Triclinic Cu2ZnSnSTeSe2 from first principles

Cu2ZnSnSTeSe2 was built from Cu2ZnSnSSe3 (P1) by replacing 33.3% of the Se by Te in an ordered pattern.

How was it computed?
We optimised the atoms and lattice with plane-wave PBEsol in VASP. For comparison we relaxed it with the machine-learned potential PET-OMat-S.

Computing times, on virtual CPUs of a shared server
Method | k-points | One run
PBEsol (VASP) | 8×8×7 | 6.6 min on 12 CPUs
PET-OMat-S | n/a | under 1 s on 1 CPU
One run is the wall time to compute the 8-atom cell from scratch, at fixed geometry with those k-points, plus any analysis of its bands, orbitals and charges, which differs between methods.

Spin-orbit coupling is left out of the properties listed below, though the crystal holds Te. The formation energy's elemental references include the S8 molecule.

Where are the atoms?
The crystal is triclinic (P1). Its primitive cell in POSCAR format:
Cu2ZnSnSTeSe2
1.0
5.6908 0.0087 0.0197
-0.0044 5.6983 0.0036
-2.8229 -2.8385 5.6732
S Cu Zn Te Se Sn
1 2 1 1 2 1
Direct
0.3677 0.3591 0.2579
0.0243 0.022 0.9995
0.7217 0.2731 0.4996
0.2704 0.7269 0.503
0.894 0.9058 0.2662
0.0981 0.6277 0.7393
0.6403 0.1056 0.7375
0.4835 0.4799 0.997

What does the calculation predict?
Property | Method and value
Band gap (eV) | PBEsol gives 0.06
Formation energy (eV/atom) | PBEsol gives −0.339, PET-OMat-S gives −0.360
Volume per atom (Å³) | PBEsol gives 23.04, PET-OMat-S gives 24.20
Bulk modulus (GPa) | PET-OMat-S gives 55

The PBEsol gap is so narrow that the bands may be crossed or inverted.

What is known of its stability?
At 0 K, PET-OMat-S finds no imaginary vibration in a supercell of 64 atoms. Its PBEsol energy of mixing from Cu2ZnSnSSe3 and Cu2ZnSnSTe3 in the P1 structure is +4 meV/atom.